Relaxed structures from a DFT study of Ti on Al's site in Al2O3 (R-3c)

They can include metastable forms and reference structures, such as a clean host or a free molecule. Learned potentials proposed many of the starting structures, and made any amorphous part.

A periodic cell (Al31O48Ti, charge +1), relaxed in r2SCAN:
80
Lattice="-4.7595 -8.2436 0 -9.5189 0 0 -4.7595 -2.7479 -8.6638" pbc="T T T"
Al -9.537 -8.21 -8.452
Al -7.157 -4.158 -8.453
Al -11.856 -4.124 -8.452
Al -14.276 -8.245 -8.421
O -13.354 -9.619 -7.581
O -8.592 -9.584 -7.587
O -15.927 -8.355 -7.581
O -11.17 -8.367 -7.578
O -13.547 -6.76 -7.581
O -8.79 -6.758 -7.588
O -10.972 -5.496 -7.588
O -6.204 -5.494 -7.579
O -13.516 -4.255 -7.586
O -8.787 -4.237 -7.588
O -6.44 -2.653 -7.589
O -11.176 -2.63 -7.578
Ti -4.756 -2.75 -6.78
Al -11.89 -6.863 -6.742
Al -7.146 -6.869 -6.742
Al -9.513 -2.759 -6.742
Al -9.517 -5.497 -6.257
Al -16.607 -9.598 -6.24
Al -11.938 -9.587 -6.24
Al -14.282 -5.549 -6.238
O -14.984 -9.731 -5.41
O -10.278 -9.725 -5.389
O -12.636 -8.116 -5.41
O -7.873 -8.14 -5.422
O -15.208 -6.889 -5.41
O -10.441 -6.871 -5.418
O -12.627 -5.599 -5.421
O -7.865 -5.611 -5.419
O -10.244 -4.01 -5.419
O -5.475 -4.042 -5.39
O -8.05 -2.752 -5.422
O -12.798 -2.724 -5.39
Al -14.276 -8.245 -4.557
Al -9.515 -8.229 -4.564
Al -11.883 -4.132 -4.564
Al -7.151 -4.13 -4.564
Al -11.898 -6.87 -4.089
Al -7.137 -6.873 -4.088
Al -9.515 -2.748 -4.088
Al -4.759 -2.749 -4.047
O -8.785 -6.982 -3.251
O -11.168 -5.388 -3.25
O -8.596 -4.121 -3.25
O -10.975 -8.241 -3.248
O -6.214 -8.246 -3.246
O -13.548 -6.982 -3.246
O -6.411 -5.387 -3.248
O -3.833 -4.126 -3.25
O -11.164 -2.863 -3.247
O -6.412 -2.863 -3.248
O -8.787 -1.263 -3.245
O -4.026 -1.261 -3.25
Al -9.517 -5.497 -2.415
Al -4.76 -5.501 -2.419
Al -7.139 -1.371 -2.418
Al -2.372 -1.375 -2.417
Al -14.276 -8.245 -1.923
Al -9.512 -8.244 -1.928
Al -11.898 -4.128 -1.927
Al -7.14 -4.119 -1.927
O -7.862 -8.36 -1.085
O -12.625 -8.35 -1.071
O -10.233 -6.761 -1.086
O -5.492 -6.763 -1.072
O -12.823 -5.5 -1.084
O -8.064 -5.486 -1.085
O -10.252 -4.246 -1.086
O -5.49 -4.231 -1.09
O -7.866 -2.633 -1.084
O -3.108 -2.643 -1.09
O -10.432 -1.378 -1.071
O -5.674 -1.374 -1.09
Al -11.87 -6.859 -0.266
Al -7.16 -6.856 -0.266
Al -9.52 -2.777 -0.265
Al -4.757 -2.749 -0.246

A periodic cell (Al31O48Ti, charge -1, atomic moments summing to 1.8 μB), relaxed in r2SCAN:
80
Lattice="-4.7595 -8.2436 0 -9.5189 0 0 -4.7595 -2.7479 -8.6638" pbc="T T T"
Al -14.277 -8.244 -8.432
Al -9.516 -8.222 -8.436
Al -11.879 -4.134 -8.439
Al -7.158 -4.133 -8.437
O -13.404 -9.597 -7.586
O -8.472 -9.443 -7.647
O -11.166 -8.354 -7.591
O -15.885 -8.322 -7.587
O -13.543 -6.811 -7.587
O -8.779 -6.735 -7.595
O -10.963 -5.516 -7.595
O -6.218 -5.494 -7.591
O -13.457 -4.43 -7.647
O -8.813 -4.235 -7.595
O -11.171 -2.638 -7.592
O -6.621 -2.617 -7.644
Al -11.904 -6.878 -6.75
Al -7.128 -6.87 -6.75
Ti -4.76 -2.752 -6.838
Al -9.524 -2.739 -6.75
Al -16.669 -9.612 -6.271
Al -11.898 -9.627 -6.268
Al -14.27 -5.488 -6.27
Al -9.519 -5.495 -6.27
O -15.007 -9.728 -5.417
O -12.63 -8.133 -5.416
O -7.866 -8.12 -5.416
O -15.199 -6.872 -5.417
O -10.439 -6.865 -5.422
O -12.618 -5.616 -5.416
O -7.873 -5.609 -5.421
O -10.246 -4.014 -5.422
O -8.073 -2.752 -5.416
O -10.31 -9.676 -5.335
O -5.503 -4.093 -5.333
O -12.746 -2.721 -5.338
Al -14.279 -8.243 -4.586
Al -9.522 -8.235 -4.574
Al -11.892 -4.123 -4.573
Al -7.145 -4.129 -4.573
Al -11.9 -6.871 -4.103
Al -7.137 -6.871 -4.103
Al -9.519 -2.746 -4.103
Al -4.761 -2.748 -4.126
O -6.216 -8.244 -3.255
O -13.55 -6.982 -3.256
O -8.794 -6.975 -3.266
O -11.162 -5.382 -3.267
O -8.6 -4.13 -3.267
O -3.831 -4.115 -3.251
O -6.407 -2.868 -3.251
O -8.791 -1.26 -3.256
O -4.039 -1.26 -3.251
O -10.99 -8.226 -3.229
O -6.419 -5.404 -3.228
O -11.147 -2.855 -3.229
Al -9.519 -5.496 -2.418
Al -4.748 -5.493 -2.417
Al -7.141 -1.386 -2.418
Al -2.388 -1.367 -2.417
Al -14.278 -8.243 -1.928
Al -9.532 -8.244 -1.944
Al -11.892 -4.109 -1.944
Al -7.131 -4.133 -1.944
O -12.63 -8.358 -1.08
O -7.891 -8.355 -1.131
O -10.25 -6.755 -1.101
O -5.486 -6.762 -1.078
O -12.807 -5.476 -1.134
O -8.064 -5.5 -1.101
O -10.243 -4.236 -1.101
O -5.484 -4.234 -1.093
O -7.858 -2.659 -1.134
O -3.111 -2.634 -1.093
O -10.439 -1.37 -1.079
O -5.682 -1.378 -1.093
Al -7.169 -6.879 -0.254
Al -11.893 -6.839 -0.255
Al -9.495 -2.77 -0.255
Al -4.759 -2.748 -0.247

A periodic cell (Al31O48Ti, charge -3, atomic moments summing to 1.6 μB), relaxed in r2SCAN:
80
Lattice="-4.7595 -8.2436 0 -9.5189 0 0 -4.7595 -2.7479 -8.6638" pbc="T T T"
Al -14.278 -8.255 -8.444
Al -9.526 -8.179 -8.432
Al -11.948 -4.097 -8.391
Al -7.173 -4.145 -8.436
O -13.42 -9.595 -7.599
O -8.439 -9.322 -7.595
O -15.865 -8.308 -7.596
O -11.171 -8.342 -7.587
O -13.547 -6.89 -7.576
O -8.779 -6.705 -7.6
O -10.958 -5.51 -7.598
O -6.233 -5.514 -7.58
O -8.826 -4.227 -7.599
O -11.151 -2.614 -7.593
O -6.697 -2.61 -7.621
O -13.38 -4.646 -7.451
Ti -4.696 -2.811 -7.009
Al -11.914 -6.877 -6.738
Al -7.133 -6.882 -6.742
Al -9.516 -2.727 -6.741
Al -16.662 -9.608 -6.251
Al -11.891 -9.631 -6.256
Al -9.52 -5.493 -6.285
Al -14.267 -5.545 -6.177
O -15.003 -9.733 -5.419
O -10.282 -9.701 -5.386
O -12.618 -8.152 -5.412
O -7.885 -8.104 -5.437
O -15.211 -6.89 -5.407
O -10.42 -6.866 -5.438
O -12.575 -5.642 -5.387
O -7.879 -5.604 -5.424
O -10.242 -4.025 -5.425
O -8.069 -2.782 -5.442
O -12.725 -2.738 -5.361
O -5.506 -4.101 -5.348
Al -9.523 -8.251 -4.597
Al -11.886 -4.13 -4.569
Al -7.139 -4.131 -4.574
Al -14.275 -8.253 -4.391
Al -4.752 -2.755 -4.192
Al -11.9 -6.877 -4.105
Al -7.139 -6.88 -4.106
Al -9.513 -2.744 -4.112
O -13.523 -6.908 -3.351
O -6.297 -8.253 -3.341
O -10.944 -8.233 -3.286
O -8.796 -6.966 -3.271
O -11.148 -5.384 -3.258
O -8.598 -4.13 -3.264
O -3.84 -4.12 -3.263
O -11.155 -2.879 -3.251
O -6.406 -2.856 -3.26
O -8.743 -1.333 -3.337
O -4.029 -1.269 -3.275
O -6.43 -5.391 -3.24
Al -7.183 -1.337 -2.456
Al -2.341 -1.332 -2.459
Al -4.745 -5.564 -2.448
Al -9.514 -5.492 -2.418
Al -9.532 -8.257 -1.964
Al -11.909 -4.09 -1.949
Al -7.125 -4.099 -1.949
O -12.454 -8.238 -1.243
O -7.894 -8.345 -1.139
O -10.223 -6.743 -1.106
O -5.536 -6.688 -1.085
O -12.814 -5.459 -1.131
O -8.061 -5.479 -1.108
O -10.248 -4.238 -1.096
O -5.496 -4.211 -1.091
O -7.882 -2.619 -1.108
O -3.15 -2.64 -1.097
O -10.523 -1.49 -1.129
O -5.684 -1.37 -1.102
Al -14.213 -8.289 -0.821
Al -4.787 -2.723 -0.262
Al -7.203 -6.863 -0.236
Al -11.865 -6.798 -0.236
Al -9.502 -2.796 -0.175

A periodic cell (Al31O48Ti, charge -2, atomic moments summing to 0.9 μB), relaxed in r2SCAN:
80
Lattice="-4.7595 -8.2436 0 -9.5189 0 0 -4.7595 -2.7479 -8.6638" pbc="T T T"
Al -14.274 -8.247 -8.439
Al -9.521 -8.182 -8.43
Al -7.199 -4.161 -8.444
Al -11.842 -4.147 -8.435
O -13.414 -9.591 -7.591
O -8.444 -9.368 -7.593
O -11.172 -8.353 -7.583
O -15.866 -8.312 -7.59
O -13.541 -6.833 -7.59
O -8.771 -6.715 -7.6
O -10.953 -5.532 -7.6
O -6.217 -5.497 -7.585
O -13.41 -4.496 -7.59
O -8.832 -4.235 -7.601
O -11.161 -2.631 -7.585
O -6.684 -2.631 -7.606
Ti -4.752 -2.764 -6.948
Al -11.905 -6.884 -6.734
Al -7.121 -6.87 -6.734
Al -9.522 -2.735 -6.733
Al -9.518 -5.495 -6.277
Al -16.64 -9.593 -6.242
Al -11.922 -9.619 -6.239
Al -14.26 -5.522 -6.231
O -14.999 -9.731 -5.418
O -10.296 -9.685 -5.383
O -12.626 -8.13 -5.416
O -7.884 -8.102 -5.438
O -15.2 -6.875 -5.417
O -10.428 -6.865 -5.429
O -12.588 -5.607 -5.435
O -7.876 -5.604 -5.428
O -5.5 -4.091 -5.371
O -10.247 -4.021 -5.429
O -8.072 -2.781 -5.439
O -12.75 -2.72 -5.382
Al -9.522 -8.242 -4.584
Al -11.891 -4.116 -4.582
Al -7.136 -4.132 -4.582
Al -14.275 -8.244 -4.389
Al -4.76 -2.751 -4.172
Al -11.903 -6.866 -4.108
Al -7.136 -6.879 -4.107
Al -9.509 -2.744 -4.108
O -10.971 -8.23 -3.252
O -6.292 -8.248 -3.335
O -8.799 -6.972 -3.269
O -13.511 -6.912 -3.335
O -11.153 -5.379 -3.268
O -8.598 -4.137 -3.269
O -3.837 -4.119 -3.269
O -11.156 -2.87 -3.251
O -6.405 -2.861 -3.268
O -8.747 -1.328 -3.335
O -4.031 -1.267 -3.271
O -6.425 -5.39 -3.247
Al -4.745 -5.561 -2.454
Al -7.198 -1.355 -2.457
Al -2.329 -1.331 -2.46
Al -9.517 -5.497 -2.425
Al -9.526 -8.264 -1.962
Al -11.911 -4.108 -1.961
Al -7.119 -4.119 -1.96
O -7.882 -8.358 -1.126
O -12.514 -8.341 -1.091
O -10.229 -6.759 -1.101
O -5.553 -6.676 -1.087
O -12.811 -5.486 -1.124
O -8.069 -5.484 -1.102
O -10.254 -4.251 -1.103
O -5.484 -4.22 -1.097
O -7.864 -2.65 -1.125
O -3.126 -2.645 -1.098
O -10.481 -1.475 -1.088
O -5.668 -1.388 -1.1
Al -14.272 -8.244 -0.779
Al -4.763 -2.75 -0.268
Al -7.213 -6.859 -0.23
Al -11.847 -6.808 -0.225
Al -9.491 -2.826 -0.226

A periodic cell (Al31O48Ti, charge -2, atomic moments summing to 2.4 μB), relaxed in r2SCAN:
80
Lattice="-4.7595 -8.2436 0 -9.5189 0 0 -4.7595 -2.7479 -8.6638" pbc="T T T"
Al -14.276 -8.245 -8.425
Al -9.519 -8.241 -8.416
Al -11.891 -4.122 -8.416
Al -7.137 -4.127 -8.415
O -13.423 -9.586 -7.576
O -8.424 -9.384 -7.637
O -15.863 -8.313 -7.577
O -11.176 -8.34 -7.588
O -13.542 -6.835 -7.577
O -8.78 -6.734 -7.588
O -10.957 -5.515 -7.588
O -6.223 -5.513 -7.588
O -13.428 -4.5 -7.637
O -8.811 -4.24 -7.587
O -11.149 -2.636 -7.588
O -6.697 -2.606 -7.635
Ti -4.756 -2.749 -6.837
Al -11.91 -6.874 -6.741
Al -7.127 -6.882 -6.741
Al -9.512 -2.737 -6.741
Al -16.687 -9.632 -6.268
Al -11.871 -9.638 -6.267
Al -14.272 -5.463 -6.268
Al -9.517 -5.497 -6.268
O -15.007 -9.724 -5.404
O -12.631 -8.139 -5.404
O -7.858 -8.119 -5.399
O -15.191 -6.873 -5.404
O -10.436 -6.859 -5.412
O -12.616 -5.625 -5.399
O -7.877 -5.614 -5.412
O -10.237 -4.02 -5.412
O -8.077 -2.749 -5.399
O -10.328 -9.644 -5.303
O -5.522 -4.127 -5.303
O -12.699 -2.723 -5.303
Al -14.277 -8.245 -4.563
Al -9.52 -8.234 -4.565
Al -11.884 -4.127 -4.564
Al -7.147 -4.132 -4.565
Al -4.757 -2.75 -4.191
Al -11.903 -6.875 -4.097
Al -7.13 -6.874 -4.097
Al -9.517 -2.742 -4.097
O -8.791 -6.973 -3.259
O -11.158 -5.386 -3.259
O -8.6 -4.131 -3.259
O -10.988 -8.219 -3.215
O -6.214 -8.245 -3.239
O -13.548 -6.983 -3.239
O -6.425 -5.409 -3.214
O -3.83 -4.114 -3.248
O -11.137 -2.863 -3.214
O -6.402 -2.87 -3.248
O -8.789 -1.261 -3.24
O -4.039 -1.263 -3.248
Al -9.516 -5.497 -2.409
Al -4.747 -5.488 -2.41
Al -7.134 -1.389 -2.411
Al -2.39 -1.372 -2.41
Al -14.276 -8.245 -1.868
Al -9.534 -8.25 -1.939
Al -11.892 -4.105 -1.939
Al -7.124 -4.135 -1.939
O -12.603 -8.358 -1.083
O -7.895 -8.354 -1.139
O -10.248 -6.754 -1.097
O -5.497 -6.741 -1.083
O -12.801 -5.473 -1.139
O -8.063 -5.502 -1.097
O -10.239 -4.237 -1.097
O -5.481 -4.231 -1.084
O -7.854 -2.665 -1.14
O -3.113 -2.637 -1.084
O -10.45 -1.395 -1.083
O -5.677 -1.382 -1.084
Al -7.173 -6.885 -0.239
Al -11.891 -6.833 -0.24
Al -9.487 -2.773 -0.24
Al -4.757 -2.749 -0.238

A periodic cell (Al31O48Ti, atomic moments summing to 0.9 μB), relaxed in r2SCAN:
80
Lattice="-4.7595 -8.2436 0 -9.5189 0 0 -4.7595 -2.7479 -8.6638" pbc="T T T"
Al -7.155 -4.149 -8.452
Al -14.271 -8.246 -8.427
Al -9.51 -8.216 -8.439
Al -11.865 -4.13 -8.444
O -13.364 -9.61 -7.581
O -8.514 -9.513 -7.628
O -11.159 -8.361 -7.58
O -15.898 -8.335 -7.583
O -13.537 -6.791 -7.582
O -8.775 -6.742 -7.59
O -10.957 -5.505 -7.591
O -6.204 -5.49 -7.583
O -13.472 -4.358 -7.617
O -8.789 -4.231 -7.59
O -11.163 -2.634 -7.585
O -6.506 -2.633 -7.618
Ti -4.782 -2.764 -6.788
Al -11.887 -6.868 -6.744
Al -7.13 -6.866 -6.742
Al -9.514 -2.748 -6.744
Al -16.634 -9.596 -6.267
Al -14.262 -5.524 -6.258
Al -9.511 -5.494 -6.262
Al -11.921 -9.594 -6.243
O -14.995 -9.728 -5.415
O -10.294 -9.689 -5.353
O -12.63 -8.121 -5.409
O -7.864 -8.128 -5.415
O -15.197 -6.878 -5.413
O -10.434 -6.864 -5.418
O -12.613 -5.609 -5.415
O -7.863 -5.608 -5.418
O -5.481 -4.081 -5.355
O -10.242 -4.009 -5.421
O -8.054 -2.751 -5.417
O -12.786 -2.722 -5.382
Al -14.276 -8.242 -4.57
Al -9.514 -8.227 -4.567
Al -11.887 -4.123 -4.57
Al -7.141 -4.131 -4.564
Al -11.894 -6.865 -4.092
Al -7.132 -6.871 -4.094
Al -9.512 -2.747 -4.096
Al -4.763 -2.744 -4.081
O -8.785 -6.976 -3.254
O -11.16 -5.379 -3.256
O -8.594 -4.124 -3.258
O -3.827 -4.115 -3.251
O -8.786 -1.259 -3.253
O -10.978 -8.23 -3.234
O -6.21 -8.243 -3.249
O -13.545 -6.979 -3.249
O -6.411 -5.395 -3.235
O -11.156 -2.856 -3.245
O -6.407 -2.864 -3.246
O -4.028 -1.258 -3.249
Al -9.513 -5.494 -2.412
Al -4.748 -5.494 -2.415
Al -7.137 -1.376 -2.414
Al -2.375 -1.369 -2.419
Al -14.271 -8.242 -1.923
Al -9.518 -8.242 -1.932
Al -11.887 -4.117 -1.935
Al -7.13 -4.126 -1.933
O -12.622 -8.358 -1.079
O -7.869 -8.357 -1.102
O -10.238 -6.756 -1.088
O -5.482 -6.761 -1.075
O -12.809 -5.483 -1.11
O -8.057 -5.494 -1.091
O -10.239 -4.235 -1.092
O -5.48 -4.233 -1.089
O -7.854 -2.648 -1.11
O -3.106 -2.637 -1.093
O -10.431 -1.374 -1.076
O -5.671 -1.376 -1.09
Al -11.886 -6.853 -0.257
Al -7.153 -6.863 -0.258
Al -9.495 -2.768 -0.253
Al -4.754 -2.749 -0.245

A periodic cell (Al31O48Ti, charge +1), relaxed in HSE06:
80
Lattice="-4.7595 -8.2436 0 -9.5189 0 0 -4.7595 -2.7479 -8.6638" pbc="T T T"
Al -9.536 -8.21 -8.452
Al -7.158 -4.157 -8.451
Al -11.856 -4.124 -8.452
Al -14.276 -8.245 -8.422
O -13.352 -9.619 -7.581
O -8.596 -9.591 -7.585
O -15.927 -8.357 -7.582
O -11.17 -8.367 -7.577
O -13.549 -6.757 -7.581
O -8.792 -6.756 -7.587
O -10.97 -5.496 -7.587
O -6.202 -5.494 -7.578
O -13.521 -4.247 -7.585
O -8.788 -4.237 -7.587
O -6.431 -2.651 -7.586
O -11.176 -2.627 -7.578
Ti -4.756 -2.75 -6.783
Al -11.89 -6.863 -6.742
Al -7.147 -6.87 -6.742
Al -9.512 -2.759 -6.741
Al -9.516 -5.497 -6.256
Al -16.604 -9.596 -6.239
Al -11.941 -9.586 -6.239
Al -14.282 -5.552 -6.238
O -14.985 -9.732 -5.408
O -10.271 -9.732 -5.399
O -12.635 -8.116 -5.409
O -7.872 -8.14 -5.421
O -15.209 -6.888 -5.409
O -10.443 -6.871 -5.419
O -12.627 -5.603 -5.42
O -7.863 -5.613 -5.419
O -10.245 -4.009 -5.419
O -5.474 -4.034 -5.399
O -8.051 -2.751 -5.421
O -12.806 -2.726 -5.401
Al -14.276 -8.245 -4.557
Al -9.516 -8.23 -4.565
Al -11.885 -4.131 -4.565
Al -7.151 -4.13 -4.565
Al -11.897 -6.87 -4.087
Al -7.138 -6.873 -4.087
Al -9.515 -2.749 -4.088
Al -4.757 -2.749 -4.042
O -8.787 -6.983 -3.251
O -11.169 -5.384 -3.251
O -8.594 -4.122 -3.251
O -10.973 -8.243 -3.248
O -6.213 -8.246 -3.246
O -13.549 -6.982 -3.246
O -6.411 -5.386 -3.249
O -3.832 -4.125 -3.249
O -11.165 -2.862 -3.249
O -6.411 -2.863 -3.248
O -8.787 -1.261 -3.246
O -4.029 -1.259 -3.249
Al -9.517 -5.497 -2.414
Al -4.759 -5.501 -2.418
Al -7.139 -1.372 -2.418
Al -2.373 -1.375 -2.418
Al -14.276 -8.245 -1.924
Al -9.513 -8.244 -1.927
Al -11.898 -4.127 -1.927
Al -7.14 -4.12 -1.927
O -12.625 -8.353 -1.071
O -7.861 -8.362 -1.084
O -10.235 -6.76 -1.085
O -5.491 -6.763 -1.072
O -12.824 -5.499 -1.084
O -8.064 -5.488 -1.085
O -10.251 -4.245 -1.086
O -5.488 -4.233 -1.088
O -7.865 -2.633 -1.084
O -3.107 -2.641 -1.088
O -10.435 -1.378 -1.071
O -5.676 -1.375 -1.088
Al -11.873 -6.86 -0.266
Al -7.159 -6.856 -0.265
Al -9.519 -2.776 -0.265
Al -4.757 -2.749 -0.244

A periodic cell (Al31O48Ti, net moment 1 μB), relaxed in HSE06:
80
Lattice="-4.7595 -8.2436 0 -9.5189 0 0 -4.7595 -2.7479 -8.6638" pbc="T T T"
Al -7.154 -4.146 -8.451
Al -14.272 -8.246 -8.425
Al -9.509 -8.218 -8.439
Al -11.867 -4.129 -8.443
O -13.362 -9.61 -7.58
O -8.521 -9.525 -7.626
O -11.158 -8.361 -7.578
O -15.898 -8.336 -7.58
O -13.538 -6.789 -7.581
O -8.777 -6.743 -7.59
O -10.958 -5.504 -7.591
O -6.204 -5.49 -7.583
O -13.478 -4.346 -7.616
O -8.789 -4.232 -7.589
O -11.164 -2.633 -7.584
O -6.497 -2.632 -7.617
Ti -4.782 -2.763 -6.781
Al -11.886 -6.868 -6.744
Al -7.13 -6.866 -6.743
Al -9.515 -2.749 -6.745
Al -16.634 -9.597 -6.267
Al -14.263 -5.525 -6.259
Al -9.511 -5.494 -6.262
Al -11.922 -9.595 -6.243
O -14.995 -9.729 -5.415
O -10.288 -9.694 -5.361
O -12.63 -8.121 -5.409
O -7.862 -8.128 -5.416
O -15.197 -6.878 -5.413
O -10.435 -6.864 -5.418
O -12.614 -5.61 -5.415
O -7.862 -5.609 -5.418
O -5.48 -4.072 -5.364
O -10.242 -4.009 -5.421
O -12.792 -2.725 -5.388
O -8.055 -2.75 -5.418
Al -14.276 -8.243 -4.569
Al -9.515 -8.23 -4.568
Al -11.888 -4.121 -4.571
Al -7.139 -4.13 -4.566
Al -11.894 -6.865 -4.092
Al -7.133 -6.87 -4.094
Al -9.512 -2.747 -4.096
Al -4.762 -2.743 -4.079
O -6.21 -8.243 -3.25
O -8.786 -6.977 -3.255
O -11.161 -5.378 -3.257
O -8.592 -4.125 -3.259
O -3.826 -4.114 -3.252
O -8.785 -1.259 -3.253
O -10.976 -8.231 -3.235
O -13.545 -6.979 -3.249
O -6.41 -5.393 -3.236
O -11.156 -2.855 -3.245
O -6.406 -2.865 -3.247
O -4.029 -1.257 -3.249
Al -9.513 -5.494 -2.412
Al -4.747 -5.494 -2.414
Al -7.137 -1.377 -2.414
Al -2.376 -1.368 -2.418
Al -14.271 -8.243 -1.925
Al -9.519 -8.241 -1.932
Al -11.887 -4.116 -1.935
Al -7.13 -4.127 -1.933
O -12.623 -8.359 -1.08
O -7.869 -8.357 -1.102
O -10.24 -6.755 -1.088
O -5.481 -6.762 -1.076
O -12.809 -5.483 -1.109
O -8.058 -5.496 -1.09
O -10.237 -4.234 -1.091
O -5.479 -4.235 -1.088
O -7.853 -2.648 -1.11
O -3.104 -2.636 -1.091
O -10.432 -1.373 -1.077
O -5.673 -1.376 -1.089
Al -11.889 -6.854 -0.254
Al -7.15 -6.866 -0.255
Al -9.494 -2.764 -0.251
Al -4.754 -2.749 -0.244

A periodic cell (Al31O48Ti, charge -1, net moment 2 μB), relaxed in HSE06:
80
Lattice="-4.7595 -8.2436 0 -9.5189 0 0 -4.7595 -2.7479 -8.6638" pbc="T T T"
Al -14.279 -8.244 -8.429
Al -9.516 -8.225 -8.434
Al -11.884 -4.133 -8.435
Al -7.156 -4.129 -8.434
O -13.403 -9.594 -7.585
O -8.484 -9.46 -7.644
O -11.167 -8.353 -7.588
O -15.884 -8.324 -7.584
O -13.546 -6.812 -7.585
O -8.781 -6.736 -7.596
O -10.962 -5.513 -7.597
O -6.218 -5.494 -7.588
O -13.467 -4.409 -7.642
O -8.811 -4.236 -7.596
O -11.17 -2.638 -7.589
O -6.601 -2.618 -7.641
Al -11.905 -6.874 -6.752
Al -7.131 -6.872 -6.751
Al -9.521 -2.74 -6.751
Ti -4.759 -2.749 -6.832
Al -16.671 -9.614 -6.27
Al -11.896 -9.629 -6.269
Al -14.27 -5.487 -6.27
Al -9.519 -5.496 -6.272
O -15.007 -9.73 -5.419
O -12.628 -8.133 -5.419
O -7.866 -8.123 -5.416
O -15.2 -6.871 -5.418
O -10.441 -6.866 -5.423
O -12.62 -5.615 -5.416
O -7.871 -5.61 -5.423
O -10.245 -4.014 -5.424
O -8.071 -2.752 -5.415
O -10.303 -9.686 -5.344
O -5.499 -4.081 -5.344
O -12.757 -2.723 -5.345
Al -14.278 -8.244 -4.59
Al -9.524 -8.239 -4.578
Al -11.892 -4.12 -4.578
Al -7.14 -4.13 -4.577
Al -11.901 -6.869 -4.104
Al -7.14 -6.872 -4.104
Al -9.518 -2.747 -4.104
Al -4.761 -2.748 -4.122
O -6.214 -8.244 -3.259
O -13.552 -6.982 -3.258
O -8.799 -6.977 -3.266
O -11.163 -5.378 -3.267
O -8.595 -4.131 -3.268
O -3.827 -4.115 -3.251
O -6.41 -2.871 -3.25
O -8.791 -1.259 -3.259
O -4.041 -1.256 -3.251
O -10.989 -8.224 -3.229
O -6.421 -5.405 -3.228
O -11.146 -2.857 -3.228
Al -9.519 -5.495 -2.416
Al -4.748 -5.491 -2.419
Al -7.141 -1.385 -2.42
Al -2.388 -1.366 -2.419
Al -14.278 -8.244 -1.933
Al -9.534 -8.246 -1.941
Al -11.891 -4.108 -1.941
Al -7.13 -4.136 -1.941
O -12.634 -8.36 -1.08
O -7.89 -8.356 -1.133
O -10.254 -6.754 -1.099
O -5.482 -6.765 -1.079
O -12.809 -5.477 -1.135
O -8.063 -5.505 -1.098
O -10.238 -4.231 -1.099
O -5.481 -4.238 -1.089
O -7.856 -2.658 -1.136
O -3.108 -2.631 -1.09
O -10.439 -1.367 -1.079
O -5.687 -1.379 -1.089
Al -7.164 -6.885 -0.248
Al -11.898 -6.84 -0.249
Al -9.49 -2.763 -0.248
Al -4.758 -2.749 -0.247

A periodic cell (Al31O48Ti, charge -3, net moment 2 μB), relaxed in HSE06:
80
Lattice="-4.7595 -8.2436 0 -9.5189 0 0 -4.7595 -2.7479 -8.6638" pbc="T T T"
Al -14.277 -8.256 -8.442
Al -9.528 -8.186 -8.433
Al -11.944 -4.099 -8.399
Al -7.172 -4.144 -8.44
O -13.419 -9.596 -7.599
O -8.446 -9.336 -7.594
O -15.864 -8.31 -7.594
O -11.172 -8.345 -7.585
O -13.547 -6.887 -7.578
O -8.781 -6.709 -7.6
O -10.96 -5.509 -7.601
O -6.233 -5.511 -7.579
O -8.825 -4.227 -7.601
O -11.158 -2.618 -7.591
O -6.678 -2.613 -7.623
O -13.39 -4.62 -7.458
Ti -4.702 -2.799 -6.976
Al -11.915 -6.878 -6.74
Al -7.132 -6.881 -6.743
Al -9.517 -2.728 -6.742
Al -16.664 -9.61 -6.25
Al -11.888 -9.633 -6.254
Al -9.52 -5.494 -6.288
Al -14.268 -5.538 -6.179
O -15.002 -9.735 -5.423
O -10.281 -9.703 -5.38
O -12.617 -8.148 -5.416
O -7.885 -8.106 -5.438
O -15.212 -6.888 -5.411
O -10.421 -6.866 -5.44
O -12.576 -5.638 -5.391
O -7.878 -5.605 -5.426
O -10.241 -4.025 -5.427
O -8.067 -2.783 -5.442
O -12.732 -2.737 -5.357
O -5.503 -4.095 -5.346
Al -9.525 -8.249 -4.595
Al -11.884 -4.126 -4.569
Al -7.136 -4.133 -4.574
Al -14.274 -8.254 -4.395
Al -4.753 -2.754 -4.183
Al -11.9 -6.873 -4.108
Al -7.141 -6.881 -4.108
Al -9.51 -2.744 -4.114
O -13.523 -6.909 -3.353
O -6.294 -8.253 -3.346
O -10.946 -8.23 -3.284
O -8.798 -6.965 -3.271
O -11.147 -5.38 -3.26
O -8.595 -4.131 -3.264
O -3.834 -4.119 -3.262
O -6.408 -2.86 -3.258
O -8.744 -1.332 -3.339
O -4.032 -1.265 -3.274
O -6.429 -5.393 -3.239
O -11.153 -2.877 -3.249
Al -4.741 -5.562 -2.451
Al -7.183 -1.34 -2.458
Al -2.343 -1.329 -2.461
Al -9.514 -5.491 -2.416
Al -9.533 -8.258 -1.964
Al -11.909 -4.09 -1.949
Al -7.124 -4.102 -1.947
O -12.454 -8.246 -1.243
O -7.894 -8.346 -1.141
O -10.226 -6.743 -1.105
O -5.535 -6.687 -1.091
O -12.815 -5.461 -1.132
O -8.06 -5.482 -1.107
O -10.247 -4.236 -1.094
O -5.495 -4.213 -1.089
O -7.882 -2.619 -1.107
O -3.149 -2.639 -1.095
O -10.526 -1.489 -1.13
O -5.682 -1.375 -1.103
Al -14.214 -8.289 -0.817
Al -4.786 -2.726 -0.261
Al -7.199 -6.867 -0.234
Al -11.869 -6.801 -0.234
Al -9.503 -2.795 -0.172
